Relaxed structures: Zr2IrNiGe4

A uniaxial stress strained Zr2IrNiGe4 along [001]. Positive strain is tensile. Indices refer to the conventional cell of the ordered crystal (Pm). The atoms and the rest of the lattice relaxed, so that the only stress is the imposed one.

Zr2IrNiGe4 (Pm), -1.5% uniaxial strain along [001], relaxed in r2SCAN (VASP):
{"group": "Pm", "cell": {"a": 5.863, "b": 3.792, "c": 6.21, "beta": 90.01}, "sites": [["Ge", "1a", 0.6411, 0, 0.7394], ["Ge", "1a", 0.9068, 0, 0.34], ["Ge", "1b", 0.0742, 0.5, 0.6612], ["Ge", "1b", 0.3733, 0.5, 0.2566], ["Ir", "1a", 0.302, 0, 0.5039], ["Ni", "1b", 0.6976, 0.5, 0.5015], ["Zr", "1a", 0.227, 0, 0.9769], ["Zr", "1b", 0.778, 0.5, 0.0205]]}

Zr2IrNiGe4 (Pm), -1.5% uniaxial strain along [001], relaxed in PBEsol (GPAW):
{"group": "Pm", "cell": {"a": 5.709, "b": 3.79, "c": 6.208, "beta": 90.31}, "sites": [["Ge", "1a", 0.6491, 0, 0.2563], ["Ge", "1a", 0.9026, 0, 0.6605], ["Ge", "1b", 0.0777, 0.5, 0.3378], ["Ge", "1b", 0.3624, 0.5, 0.747], ["Ir", "1a", 0.3093, 0, 0.4992], ["Ni", "1b", 0.6932, 0.5, 0.4977], ["Zr", "1a", 0.226, 0, 0.0257], ["Zr", "1b", 0.7796, 0.5, 0.9759]]}

Zr2IrNiGe4 (Pm), +1.5% uniaxial strain along [001], relaxed in r2SCAN (VASP):
{"group": "Pm", "cell": {"a": 5.806, "b": 3.736, "c": 6.399, "beta": 90.06}, "sites": [["Ge", "1a", 0.6411, 0, 0.2617], ["Ge", "1a", 0.9084, 0, 0.6616], ["Ge", "1b", 0.0718, 0.5, 0.3368], ["Ge", "1b", 0.3717, 0.5, 0.7413], ["Ir", "1a", 0.304, 0, 0.4954], ["Ni", "1b", 0.6965, 0.5, 0.5001], ["Zr", "1a", 0.229, 0, 0.023], ["Zr", "1b", 0.7775, 0.5, 0.98]]}

Zr2IrNiGe4 (Pm), +1.5% uniaxial strain along [001], relaxed in PBEsol (GPAW):
{"group": "Pm", "cell": {"a": 5.674, "b": 3.725, "c": 6.397, "beta": 90.41}, "sites": [["Ge", "1a", 0.6484, 0, 0.2589], ["Ge", "1a", 0.905, 0, 0.6628], ["Ge", "1b", 0.0743, 0.5, 0.3347], ["Ge", "1b", 0.3624, 0.5, 0.7442], ["Ir", "1a", 0.3097, 0, 0.4974], ["Ni", "1b", 0.693, 0.5, 0.5], ["Zr", "1a", 0.2293, 0, 0.0253], ["Zr", "1b", 0.778, 0.5, 0.9768]]}

Zr2IrNiGe4 (Pm), +3% uniaxial strain along [001], relaxed in r2SCAN (VASP):
{"group": "Pm", "cell": {"a": 5.79, "b": 3.702, "c": 6.493, "beta": 90.13}, "sites": [["Ge", "1a", 0.6403, 0, 0.2628], ["Ge", "1a", 0.9098, 0, 0.6627], ["Ge", "1b", 0.0699, 0.5, 0.3354], ["Ge", "1b", 0.3722, 0.5, 0.74], ["Ir", "1a", 0.3044, 0, 0.4947], ["Ni", "1b", 0.6962, 0.5, 0.5011], ["Zr", "1a", 0.2301, 0, 0.0229], ["Zr", "1b", 0.7771, 0.5, 0.9804]]}

Zr2IrNiGe4 (Pm), +3% uniaxial strain along [001], relaxed in PBEsol (GPAW):
{"group": "Pm", "cell": {"a": 5.674, "b": 3.683, "c": 6.492, "beta": 90.5}, "sites": [["Ge", "1a", 0.6467, 0, 0.2605], ["Ge", "1a", 0.9074, 0, 0.6639], ["Ge", "1b", 0.0713, 0.5, 0.3331], ["Ge", "1b", 0.3643, 0.5, 0.7426], ["Ir", "1a", 0.3092, 0, 0.4958], ["Ni", "1b", 0.693, 0.5, 0.5014], ["Zr", "1a", 0.2309, 0, 0.0253], ["Zr", "1b", 0.7773, 0.5, 0.9773]]}

Zr2IrNiGe4 (Pm), +3% uniaxial strain along [001], other dimensions held, relaxed in r2SCAN (VASP):
{"group": "Pm", "cell": {"a": 5.834, "b": 3.763, "c": 6.494, "beta": 90.04}, "sites": [["Ge", "1a", 0.6391, 0, 0.2634], ["Ge", "1a", 0.9083, 0, 0.6624], ["Ge", "1b", 0.0732, 0.5, 0.3364], ["Ge", "1b", 0.3725, 0.5, 0.7389], ["Ir", "1a", 0.3028, 0, 0.4955], ["Ni", "1b", 0.6975, 0.5, 0.4999], ["Zr", "1a", 0.2295, 0, 0.0216], ["Zr", "1b", 0.7771, 0.5, 0.9819]]}

Zr2IrNiGe4 (Pm), +3% uniaxial strain along [001], other dimensions held, relaxed in PBEsol (GPAW):
{"group": "Pm", "cell": {"a": 5.69, "b": 3.758, "c": 6.492, "beta": 90.37}, "sites": [["Ge", "1a", 0.647, 0, 0.2606], ["Ge", "1a", 0.904, 0, 0.6632], ["Ge", "1b", 0.0764, 0.5, 0.3344], ["Ge", "1b", 0.3625, 0.5, 0.742], ["Ir", "1a", 0.3087, 0, 0.4977], ["Ni", "1b", 0.6938, 0.5, 0.4997], ["Zr", "1a", 0.2299, 0, 0.0239], ["Zr", "1b", 0.7777, 0.5, 0.9785]]}
